Relaxed structures: BiAlO3

The amount of Sb in BiAlO3 was varied, by putting it in place of one Bi atom in cells of 70, 40 and 20 atoms. In each cell the atoms and the lattice relaxed.

Sb substituting for Bi in BiAlO3 (R3c), 7.14% Sb, relaxed in HSE06:
{"group": "R3", "cell": {"a": 14.203, "c": 13.414}, "sites": [["Al", "3a", 0, 0, 0.2256], ["Al", "3a", 0, 0, 0.7226], ["Al", "9b", 0.0475, 0.2368, 0.8885], ["Al", "9b", 0.0481, 0.2379, 0.388], ["Al", "9b", 0.1427, 0.7146, 0.7206], ["Al", "9b", 0.143, 0.7145, 0.2218], ["Bi", "3a", 0, 0, 0.5013], ["Bi", "9b", 0.0466, 0.2413, 0.167], ["Bi", "9b", 0.0487, 0.2392, 0.6668], ["Bi", "9b", 0.1413, 0.7145, 0.0006], ["Bi", "9b", 0.144, 0.7143, 0.5009], ["O", "9b", 0.0112, 0.5104, 0.9582], ["O", "9b", 0.0123, 0.1196, 0.2907], ["O", "9b", 0.0164, 0.6238, 0.7917], ["O", "9b", 0.0242, 0.6087, 0.2919], ["O", "9b", 0.0377, 0.1284, 0.7909], ["O", "9b", 0.0601, 0.3569, 0.9577], ["O", "9b", 0.063, 0.8616, 0.4583], ["O", "9b", 0.0716, 0.8441, 0.958], ["O", "9b", 0.0828, 0.365, 0.4575], ["O", "9b", 0.1088, 0.0974, 0.1213], ["O", "9b", 0.119, 0.0832, 0.6247], ["O", "9b", 0.159, 0.3391, 0.7918], ["O", "9b", 0.1851, 0.4385, 0.1244], ["O", "9b", 0.2001, 0.4604, 0.6244], ["Sb", "3a", 0, 0, 0.0135]]}

Sb substituting for Bi in BiAlO3 (R3c), 7.14% Sb, relaxed in PBEsol:
{"group": "R3", "cell": {"a": 14.188, "c": 13.285}, "sites": [["Al", "3a", 0, 0, 0.2241], ["Al", "3a", 0, 0, 0.7219], ["Al", "9b", 0.0477, 0.237, 0.8882], ["Al", "9b", 0.0479, 0.238, 0.3877], ["Al", "9b", 0.1428, 0.7145, 0.7204], ["Al", "9b", 0.1429, 0.7145, 0.2214], ["Bi", "3a", 0, 0, 0.4946], ["Bi", "9b", 0.0463, 0.2403, 0.1608], ["Bi", "9b", 0.0485, 0.2386, 0.6604], ["Bi", "9b", 0.1414, 0.7142, 0.9944], ["Bi", "9b", 0.1445, 0.7147, 0.4945], ["O", "9b", 0.0056, 0.1167, 0.2928], ["O", "9b", 0.0144, 0.6287, 0.794], ["O", "9b", 0.0154, 0.5176, 0.9606], ["O", "9b", 0.027, 0.6041, 0.2942], ["O", "9b", 0.0444, 0.1304, 0.7925], ["O", "9b", 0.0538, 0.3547, 0.9601], ["O", "9b", 0.0614, 0.8667, 0.4606], ["O", "9b", 0.0738, 0.8401, 0.96], ["O", "9b", 0.0897, 0.367, 0.4601], ["O", "9b", 0.1064, 0.1025, 0.1233], ["O", "9b", 0.1217, 0.0789, 0.6268], ["O", "9b", 0.1573, 0.3441, 0.7942], ["O", "9b", 0.1808, 0.4326, 0.1267], ["O", "9b", 0.1976, 0.0694, 0.9604], ["Sb", "3a", 0, 0, 0.0067]]}

Sb substituting for Bi in BiAlO3 (R3c), 7.14% Sb, relaxed in r2SCAN:
{"group": "R3", "cell": {"a": 14.219, "c": 13.386}, "sites": [["Al", "3a", 0, 0, 0.2776], ["Al", "3a", 0, 0, 0.7745], ["Al", "9b", 0.0479, 0.8096, 0.445], ["Al", "9b", 0.048, 0.8094, 0.9461], ["Al", "9b", 0.1434, 0.4287, 0.2788], ["Al", "9b", 0.1441, 0.4298, 0.7783], ["Bi", "3a", 0, 0, 0.5011], ["Bi", "9b", 0.0477, 0.8078, 0.6684], ["Bi", "9b", 0.0478, 0.8111, 0.1681], ["Bi", "9b", 0.1387, 0.4256, 0.5019], ["Bi", "9b", 0.1431, 0.4277, 0.0023], ["O", "9b", 0.0075, 0.4918, 0.5406], ["O", "9b", 0.0091, 0.901, 0.8781], ["O", "9b", 0.0228, 0.3913, 0.3749], ["O", "9b", 0.0323, 0.4184, 0.875], ["O", "9b", 0.0383, 0.9183, 0.3745], ["O", "9b", 0.057, 0.7078, 0.5408], ["O", "9b", 0.0719, 0.2038, 0.0414], ["O", "9b", 0.0804, 0.2302, 0.5414], ["O", "9b", 0.0847, 0.726, 0.0406], ["O", "9b", 0.1185, 0.0101, 0.7085], ["O", "9b", 0.129, 0.04, 0.2085], ["O", "9b", 0.1663, 0.8203, 0.3743], ["O", "9b", 0.1761, 0.7391, 0.7079], ["O", "9b", 0.1967, 0.7292, 0.2075], ["Sb", "3a", 0, 0, 0.9881]]}

Sb substituting for Bi in BiAlO3 (R3c), 12.5% Sb, relaxed in HSE06:
{"group": "R3", "cell": {"a": 10.739, "c": 13.436}, "sites": [["Al", "3a", 0, 0, 0.2782], ["Al", "3a", 0, 0, 0.7753], ["Al", "9b", 0.0009, 0.5002, 0.2795], ["Al", "9b", 0.1661, 0.3335, 0.1111], ["Bi", "3a", 0, 0, 0.4989], ["Bi", "9b", 0.1659, 0.8326, 0.3327], ["Bi", "9b", 0.1684, 0.8284, 0.8319], ["O", "9b", 0.0721, 0.399, 0.709], ["O", "9b", 0.0735, 0.901, 0.7097], ["O", "9b", 0.0737, 0.6719, 0.2088], ["O", "9b", 0.075, 0.1733, 0.209], ["O", "9b", 0.0955, 0.6723, 0.7088], ["O", "9b", 0.0992, 0.4269, 0.209], ["O", "9b", 0.1578, 0.0668, 0.8789], ["O", "9b", 0.1606, 0.0925, 0.375], ["Sb", "3a", 0, 0, 0.9862]]}

Sb substituting for Bi in BiAlO3 (R3c), 12.5% Sb, relaxed in PBEsol:
{"group": "R3", "cell": {"a": 10.724, "c": 13.302}, "sites": [["Al", "3a", 0, 0, 0.2785], ["Al", "3a", 0, 0, 0.7764], ["Al", "9b", 0.0002, 0.4996, 0.7782], ["Al", "9b", 0.0005, 0.5, 0.2798], ["Bi", "3a", 0, 0, 0.5056], ["Bi", "9b", 0.0009, 0.5008, 0.0058], ["Bi", "9b", 0.1678, 0.8284, 0.8381], ["O", "9b", 0.0631, 0.3905, 0.7069], ["O", "9b", 0.0642, 0.8923, 0.7074], ["O", "9b", 0.0643, 0.671, 0.206], ["O", "9b", 0.0666, 0.1731, 0.2072], ["O", "9b", 0.1057, 0.6718, 0.7062], ["O", "9b", 0.1076, 0.4359, 0.2067], ["O", "9b", 0.1578, 0.0569, 0.8768], ["O", "9b", 0.1613, 0.1013, 0.3728], ["Sb", "3a", 0, 0, 0.9926]]}

Sb substituting for Bi in BiAlO3 (R3c), 12.5% Sb, relaxed in r2SCAN:
{"group": "R3", "cell": {"a": 10.751, "c": 13.407}, "sites": [["Al", "3a", 0, 0, 0.2784], ["Al", "3a", 0, 0, 0.7753], ["Al", "9b", 0.0009, 0.5002, 0.2796], ["Al", "9b", 0.1661, 0.3334, 0.1112], ["Bi", "3a", 0, 0, 0.5014], ["Bi", "9b", 0.0002, 0.5007, 0.0017], ["Bi", "9b", 0.1683, 0.8281, 0.8341], ["O", "9b", 0.0689, 0.3962, 0.7082], ["O", "9b", 0.0705, 0.8984, 0.7088], ["O", "9b", 0.0705, 0.6716, 0.208], ["O", "9b", 0.0719, 0.1731, 0.2084], ["O", "9b", 0.0984, 0.6722, 0.7081], ["O", "9b", 0.102, 0.4301, 0.2081], ["O", "9b", 0.1579, 0.064, 0.8782], ["O", "9b", 0.1609, 0.0958, 0.3743], ["Sb", "3a", 0, 0, 0.9876]]}

Sb substituting for Bi in BiAlO3 (R3c), 25% Sb, relaxed in HSE06:
20
Lattice="-2.6883 4.6562 0 5.3765 0 0 2.6883 1.5521 -9.0015" pbc="T T T"
O 5.333 1.495 -8.427
O 1.415 3.871 -8.427
O 4.005 3.946 -8.427
Al 5.377 3.104 -7.517
Bi 2.688 4.656 -6.802
O 1.267 2.318 -6.161
O 4.062 2.4 -6.161
O 0.047 4.595 -6.161
Al 2.688 1.552 -5.265
Bi 5.377 3.104 -4.558
O 1.416 0.768 -3.91
O 4.004 0.843 -3.91
O 2.645 3.046 -3.91
Al 2.688 4.656 -3.031
Bi 2.688 1.552 -2.288
O 0.041 1.477 -1.638
O -1.43 3.882 -1.638
O 1.388 3.953 -1.638
Al 0 3.104 -0.679
Sb 2.688 4.656 -0.172

Sb substituting for Bi in BiAlO3 (R3c), 25% Sb, relaxed in PBEsol:
20
Lattice="-2.6806 4.643 0 5.3612 0 0 2.6806 1.5477 -8.887" pbc="T T T"
O 5.132 1.5 -8.358
O 1.497 3.694 -8.358
O 4.094 4.092 -8.358
Al 5.361 3.095 -7.412
Bi 2.681 4.643 -6.623
O 6.538 2.157 -6.114
O 3.96 2.545 -6.114
O 0.224 4.584 -6.114
Al 2.681 1.548 -5.187
Bi 0 3.095 -4.408
O 4.078 0.981 -3.894
O 2.472 3.041 -3.894
O -1.189 5.263 -3.894
Al 2.681 4.643 -2.98
Bi 2.681 1.548 -2.161
O 0.208 1.476 -1.65
O 3.855 3.725 -1.65
O 1.299 4.085 -1.65
Al 0 3.095 -0.68
Sb 2.681 4.643 -0.069

Sb substituting for Bi in BiAlO3 (R3c), 25% Sb, relaxed in r2SCAN:
20
Lattice="-2.6904 4.6599 0 5.3808 0 0 2.6904 1.5533 -8.9757" pbc="T T T"
O 5.268 1.5 -8.415
O 1.448 3.812 -8.415
O 4.046 4.008 -8.415
Al 5.381 3.107 -7.493
Bi 2.69 4.66 -6.752
O 1.234 2.257 -6.152
O 4.028 2.463 -6.152
O 0.119 4.6 -6.152
Al 2.69 1.553 -5.249
Bi 5.381 3.107 -4.514
O 1.448 0.71 -3.909
O 4.042 0.899 -3.909
O 2.581 3.051 -3.909
Al 2.69 4.66 -3.021
Bi 2.69 1.553 -2.25
O 0.106 1.48 -1.643
O -1.462 3.828 -1.643
O 1.356 4.012 -1.643
Al 0 3.107 -0.678
Sb 2.69 4.66 -0.145
